Relaxed structures: LaTaN2S

In LaTaN2S, every S atom was replaced by Se or Te. Each began in the structure of LaTaN2S, and the atoms and the lattice relaxed within its symmetry.

LaTaN2S (P4mm), relaxed in PBEsol (VASP):
{"group": "P4mm", "cell": {"a": 3.923, "c": 5.697}, "sites": [["La", "1a", 0, 0, 0.9964], ["N", "2c", 0, 0.5, 0.245], ["S", "1b", 0.5, 0.5, 0.7573], ["Ta", "1b", 0.5, 0.5, 0.3437]]}

LaTaN2S (P4mm), relaxed in vdW-DF-cx (Quantum ESPRESSO):
{"group": "P4mm", "cell": {"a": 3.933, "c": 5.69}, "sites": [["La", "1a", 0, 0, 0.994], ["N", "2c", 0, 0.5, 0.2457], ["S", "1b", 0.5, 0.5, 0.7584], ["Ta", "1b", 0.5, 0.5, 0.3434]]}

LaTaN2S (P4mm), relaxed in SCAN+rVV10 (VASP):
{"group": "P4mm", "cell": {"a": 3.919, "c": 5.786}, "sites": [["La", "1a", 0, 0, 0.9987], ["N", "2c", 0, 0.5, 0.2462], ["S", "1b", 0.5, 0.5, 0.7506], ["Ta", "1b", 0.5, 0.5, 0.3456]]}

LaTaN2Se (P4mm), relaxed in PBEsol (VASP):
{"group": "P4mm", "cell": {"a": 3.942, "c": 5.967}, "sites": [["La", "1a", 0, 0, 0.0092], ["N", "2c", 0, 0.5, 0.2443], ["Se", "1b", 0.5, 0.5, 0.7527], ["Ta", "1b", 0.5, 0.5, 0.3368]]}

LaTaN2Se (P4mm), relaxed in vdW-DF-cx (Quantum ESPRESSO):
{"group": "P4mm", "cell": {"a": 3.952, "c": 5.968}, "sites": [["La", "1a", 0, 0, 0.0075], ["N", "2c", 0, 0.5, 0.245], ["Se", "1b", 0.5, 0.5, 0.7532], ["Ta", "1b", 0.5, 0.5, 0.3367]]}

LaTaN2Se (P4mm), relaxed in SCAN+rVV10 (VASP):
{"group": "P4mm", "cell": {"a": 3.939, "c": 6.045}, "sites": [["La", "1a", 0, 0, 0.0107], ["N", "2c", 0, 0.5, 0.2455], ["Se", "1b", 0.5, 0.5, 0.747], ["Ta", "1b", 0.5, 0.5, 0.3387]]}

LaTaN2Te (P4mm), relaxed in PBEsol (VASP):
{"group": "P4mm", "cell": {"a": 3.989, "c": 6.379}, "sites": [["La", "1a", 0, 0, 0.029], ["N", "2c", 0, 0.5, 0.2444], ["Ta", "1b", 0.5, 0.5, 0.3245], ["Te", "1b", 0.5, 0.5, 0.7449]]}

LaTaN2Te (P4mm), relaxed in vdW-DF-cx (Quantum ESPRESSO):
{"group": "P4mm", "cell": {"a": 3.998, "c": 6.389}, "sites": [["La", "1a", 0, 0, 0.0274], ["N", "2c", 0, 0.5, 0.2449], ["Ta", "1b", 0.5, 0.5, 0.3243], ["Te", "1b", 0.5, 0.5, 0.7458]]}

LaTaN2Te (P4mm), relaxed in SCAN+rVV10 (VASP):
{"group": "P4mm", "cell": {"a": 3.988, "c": 6.459}, "sites": [["La", "1a", 0, 0, 0.0301], ["N", "2c", 0, 0.5, 0.2453], ["Ta", "1b", 0.5, 0.5, 0.3265], ["Te", "1b", 0.5, 0.5, 0.74]]}
